Relaxed structures: Ga7P2As3Sb2

In Ga7P2As3Sb2, one Ga atom in 14 (site 7 of 7) was replaced by Be or Cd. All runs used one cell of 28 atoms, in which the atoms and the lattice relaxed.

Ga7P2As3Sb2 (P1), relaxed in r2SCAN:
28
Lattice="-1.134 -4.0562 5.6182 1.1338 -4.0545 -5.617 14.4967 -2.0274 0.0082" pbc="T T T"
Ga 1.134 -4.055 -5.578
Ga 5.375 -4.055 -4.723
Ga 9.094 -4.055 -3.992
As 4.943 -6.082 -3.377
Ga 2.611 -6.083 -2.56
As 8.732 -6.082 -2.601
Sb 12.682 -6.082 -1.826
Ga 6.528 -6.083 -1.485
Ga 6.529 -2.028 -1.486
Sb 2.397 -4.055 -0.98
Ga 10.308 -6.083 -0.722
Ga 10.308 -2.027 -0.722
P 6.363 -8.11 -0.155
P 6.363 -4.055 -0.156
Ga 0 -4.056 0.039
P 10.112 -8.11 0.584
P 10.112 -4.055 0.583
Ga 4.241 -4.056 0.895
As 14.172 -8.11 1.386
As 14.172 -4.055 1.385
Ga 7.96 -4.055 1.625
Ga 11.842 -8.111 2.222
As 3.809 -6.083 2.241
Ga 11.842 -4.056 2.221
As 7.598 -6.083 3.016
Ga 1.477 -6.084 3.058
Sb 11.549 -6.083 3.792
Sb 1.263 -4.056 4.638

Ga7P2As3Sb2 (P1), relaxed in PBEsol:
28
Lattice="-1.131 -4.046 5.6045 1.1307 -4.0431 -5.6024 14.4588 -2.0217 0.0088" pbc="T T T"
Ga 1.134 -4.043 -5.567
Ga 5.371 -4.044 -4.706
Ga 9.073 -4.043 -3.98
As 4.928 -6.066 -3.367
Ga 2.6 -6.067 -2.555
As 8.705 -6.065 -2.596
Sb 12.646 -6.065 -1.819
Ga 6.507 -6.067 -1.476
Ga 6.508 -2.022 -1.477
Sb 2.399 -4.044 -0.973
Ga 10.276 -6.066 -0.717
Ga 10.276 -2.022 -0.718
P 6.353 -8.089 -0.155
P 6.353 -4.044 -0.156
Ga 0.003 -4.045 0.036
P 10.084 -8.088 0.581
P 10.085 -4.043 0.58
Ga 4.24 -4.045 0.897
As 14.131 -8.088 1.382
As 14.131 -4.044 1.381
Ga 7.942 -4.045 1.623
Ga 11.806 -8.09 2.214
As 3.797 -6.067 2.237
Ga 11.807 -4.045 2.213
Ga 1.47 -6.069 3.048
As 7.574 -6.067 3.007
Sb 11.515 -6.067 3.784
Sb 1.269 -4.046 4.631

Be substituting for Ga (site 7 of 7) in Ga7P2As3Sb2 (P1), 1 in 14, relaxed in r2SCAN:
28
Lattice="-1.1278 -3.9828 5.6191 1.135 -3.9913 -5.6237 14.4194 -2.0065 -0.0028" pbc="T T T"
Ga 5.347 -3.997 -4.737
Ga 9.062 -3.995 -3.99
As 4.892 -5.991 -3.369
Ga 2.531 -5.985 -2.627
As 8.708 -5.993 -2.594
Sb 12.631 -6.148 -1.904
Ga 6.503 -5.985 -1.493
Ga 6.518 -1.999 -1.485
Sb 2.369 -4.002 -0.962
Ga 10.299 -5.963 -0.717
Ga 10.302 -2.023 -0.714
P 6.338 -7.98 -0.153
P 6.359 -3.993 -0.143
Ga 14.372 -5.966 0.022
Ga 14.362 -2.033 0.022
P 10.076 -7.98 0.582
P 10.174 -3.993 0.648
Ga 4.233 -3.988 0.886
As 14.093 -7.986 1.379
As 13.947 -3.999 1.407
Ga 7.992 -3.99 1.616
Be 11.779 -4 2.098
Ga 11.775 -7.988 2.237
As 3.798 -5.985 2.254
Ga 1.469 -5.982 3.041
As 7.588 -5.981 3.029
Sb 11.501 -5.833 3.713
Sb 1.228 -3.981 4.656

Be substituting for Ga (site 7 of 7) in Ga7P2As3Sb2 (P1), 1 in 14, relaxed in PBEsol:
28
Lattice="-1.1233 -3.9706 5.6041 1.1309 -3.9768 -5.6071 14.3803 -2.0004 0.0008" pbc="T T T"
Ga 5.34 -3.984 -4.719
Ga 9.043 -3.981 -3.977
As 4.872 -5.97 -3.355
Ga 2.513 -5.966 -2.624
As 8.683 -5.973 -2.584
Sb 12.594 -6.142 -1.904
Ga 6.481 -5.964 -1.484
Ga 6.499 -1.992 -1.475
Sb 2.368 -3.99 -0.951
Ga 10.272 -5.942 -0.71
Ga 10.276 -2.018 -0.707
P 6.329 -7.953 -0.149
P 6.352 -3.979 -0.14
Ga 14.331 -5.944 0.02
Ga 14.32 -2.028 0.02
P 10.052 -7.954 0.582
P 10.156 -3.979 0.652
Ga 4.233 -3.975 0.889
As 14.047 -7.958 1.378
As 13.891 -3.984 1.409
Ga 7.98 -3.977 1.613
Be 11.743 -3.99 2.098
Ga 11.737 -7.964 2.242
As 3.787 -5.966 2.253
Ga 1.46 -5.965 3.029
As 7.569 -5.961 3.023
Sb 11.469 -5.802 3.696
Sb 1.23 -3.968 4.65

Cd substituting for Ga (site 7 of 7) in Ga7P2As3Sb2 (P1), 1 in 14, spin-polarized, relaxed in r2SCAN:
28
Lattice="-1.1488 -3.9906 5.6959 1.1501 -3.996 -5.6994 14.6748 -1.999 0.0031" pbc="T T T"
Ga 1.209 -4.022 -5.642
Ga 5.468 -3.992 -4.812
Ga 9.196 -3.996 -4.053
As 5.082 -5.995 -3.429
As 8.836 -6.007 -2.655
Ga 2.778 -5.99 -2.629
Sb 12.81 -5.932 -1.717
Ga 6.644 -5.99 -1.52
Ga 6.599 -1.999 -1.525
Sb 2.432 -4.015 -0.998
Ga 10.374 -5.968 -0.739
Ga 10.361 -2.019 -0.742
P 6.452 -7.985 -0.164
P 6.384 -3.997 -0.183
Ga 0.046 -3.966 0.055
P 10.068 -3.995 0.541
P 10.214 -7.987 0.593
Ga 4.273 -3.997 0.874
As 14.356 -7.99 1.408
As -0.159 -1.999 1.448
Ga 7.97 -3.992 1.599
Cd 12.005 -3.989 2.14
Ga 11.988 -7.988 2.207
As 3.847 -5.989 2.27
As 7.658 -5.976 3.04
Ga 1.503 -5.989 3.084
Sb 11.661 -6.057 3.979
Sb 1.311 -3.975 4.708

Cd substituting for Ga (site 7 of 7) in Ga7P2As3Sb2 (P1), 1 in 14, spin-polarized, relaxed in PBEsol:
28
Lattice="-1.1459 -3.9761 5.6824 1.1478 -3.9819 -5.6861 14.63 -1.9929 0.0006" pbc="T T T"
Ga 1.207 -4.01 -5.632
Ga 5.462 -3.977 -4.799
Ga 9.174 -3.982 -4.045
As 5.068 -5.974 -3.421
As 8.809 -5.985 -2.652
Ga 2.766 -5.971 -2.628
Sb 12.77 -5.918 -1.721
Ga 6.624 -5.969 -1.513
Ga 6.577 -1.991 -1.52
Sb 2.43 -4.002 -0.993
Ga 10.343 -5.947 -0.738
Ga 10.329 -2.01 -0.742
P 6.441 -7.957 -0.165
P 6.371 -3.983 -0.185
Ga 0.047 -3.951 0.051
P 10.046 -3.98 0.542
P 10.184 -7.958 0.586
Ga 4.267 -3.985 0.873
As 14.307 -7.962 1.399
As -0.177 -1.992 1.448
Ga 7.949 -3.978 1.594
Cd 11.96 -3.977 2.136
Ga 11.947 -7.96 2.198
As 3.832 -5.968 2.267
As 7.632 -5.955 3.03
Ga 1.492 -5.968 3.073
Sb 11.624 -6.028 3.964
Sb 1.313 -3.96 4.702
